Relaxed structures: MnNbO4

Films of MnNbO4 with (100) faces were cut to different thicknesses. Each has the bulk's composition, and bare surfaces. The in-plane lattice was held at the bulk's, and all atoms relaxed.

MnNbO4 (I-4m2), spin-polarized, relaxed in PBEsol (VASP):
{"group": "I-4m2", "cell": {"a": 3.895, "c": 9.407}, "sites": [["Mn", "2b", 0, 0, 0.5], ["Nb", "2d", 0, 0.5, 0.75], ["O", "4e", 0, 0, 0.2891], ["O", "4f", 0, 0.5, 0.539]]}

The (100) surface of MnNbO4 (I-4m2), 3.9 Å film, spin-polarized, relaxed in PBEsol (VASP):
12
Lattice="3.8955 0 0 0 9.4062 0 0 0 14.9477" pbc="T T F"
O 1.948 1.671 5.952
O 0 8.934 6.381
O 0 5.491 6.478
Mn 1.948 9.292 6.458
O 1.948 7.518 7.107
Nb 0 7.07 7.278
Nb 1.948 2.366 7.67
O 0 2.815 7.841
O 1.948 0.788 8.469
Mn 0 4.589 8.49
O 1.948 4.231 8.567
O 0 6.374 8.996

The (100) surface of MnNbO4 (I-4m2), 5.8 Å film, spin-polarized, relaxed in PBEsol (VASP):
18
Lattice="3.8955 0 0 0 9.4062 0 0 0 16.8954" pbc="T T F"
O 0 5.745 5.515
O 0 9.042 6.115
Mn 1.948 9.4 6.491
O 1.948 1.771 6.576
Nb 0 7.085 6.59
O 1.948 7.475 6.594
O 1.948 0.178 8.448
Nb 1.948 2.188 8.448
O 0 2.599 8.448
O 1.948 4.25 8.448
Mn 0 4.473 8.448
O 0 6.393 8.448
O 1.948 1.771 10.32
Nb 0 7.085 10.306
O 1.948 7.475 10.302
Mn 1.948 9.4 10.405
O 0 9.042 10.78
O 0 5.745 11.38

The (100) surface of MnNbO4 (I-4m2), 7.8 Å film, spin-polarized, relaxed in PBEsol (VASP):
24
Lattice="3.8955 0 0 0 9.4062 0 0 0 18.8431" pbc="T T F"
O 0 8.983 6.145
O 1.948 1.75 6.243
Mn 1.948 9.329 6.362
O 1.948 7.415 6.491
O 0 5.284 6.578
Nb 0 7.063 6.896
Nb 1.948 2.307 8.012
O 0 2.648 8.137
O 1.948 0.398 8.45
O 1.948 4.319 8.359
Mn 0 4.653 8.503
O 0 6.991 8.692
O 1.948 2.288 10.151
Mn 1.948 9.356 10.34
O 0 5.101 10.393
O 0 9.022 10.484
O 1.948 7.351 10.706
Nb 0 7.01 10.831
Nb 1.948 2.36 11.948
O 1.948 0.581 12.265
O 0 2.712 12.352
Mn 0 4.626 12.481
O 0 6.453 12.6
O 1.948 4.28 12.698
